ZrTaGa4Al6 (I-42m)

This crystal was modelled from HfGa2Al3 (P-4m2) by replacing Hf by Ta, then replacing 50% of the Ta by Zr in an ordered pattern.

The geometry is from r2SCAN (our DFT code, 500 eV cutoff) under symmetry constraints. Values from the hybrid HSE06 (our DFT code) and the machine-learned potential PET-OMat-S follow a separate relaxation.

Computing times, on virtual CPUs of a shared AMD EPYC server
Method | k-points | One run
r2SCAN (our DFT code) | 6×6×6 | 77 s on 1 CPU
rSCAN (GPAW) | 6×6×6 | not given
mBEEF (VASP) | 6×6×6 | not given
HSE06 (our DFT code) | 6×6×6 | 80 s on 6 CPUs
PET-OMat-S | n/a | under 1 s on 1 CPU
One run is the wall time to compute the 12-atom cell from scratch, at fixed geometry with those k-points, plus any analysis of its bands, orbitals and charges, which differs between methods.

HSE06 tends to make a metal's bands too wide and its moments too large, so a GGA is often nearer to measurement. The density of states is a broadened average over interpolated bands, and can be 20% or more from the value at the Fermi level itself.

The crystal is tetragonal (I-42m). Its primitive cell in extended XYZ format, in Å:
12
Lattice="-3.9632 3.9632 0 -3.9632 -3.9632 0 3.9632 0 6.6416" pbc="T T T"
Al -1.982 -1.982 0
Al -1.982 1.982 0
Al 0 1.962 4.543
Al 0 -1.962 4.543
Al -5.925 0 2.099
Al -2.002 0 2.099
Ga -3.963 -1.987 2.017
Ga -3.963 1.987 2.017
Ga 1.987 0 4.625
Ga -1.987 0 4.625
Zr 0 0 0
Ta -3.963 0 0

Method | Formation energy (eV/atom) | Volume per atom (Å³) | Bulk modulus (GPa) | Density of states within 0.4 eV of E_F (states/eV per atom)
r2SCAN | −0.194 | 17.39 | n/a | 0.38
HSE06 | −0.213 | 17.55 | n/a | 0.31
PET-OMat-S | −0.197 | 17.70 | 87 | n/a

It has no band gap in r2SCAN. It has none in HSE06 either.

At 0 K, r2SCAN finds no imaginary vibration at the zone centre, though PBEsol in our DFT code finds almost no stiffness against one strain.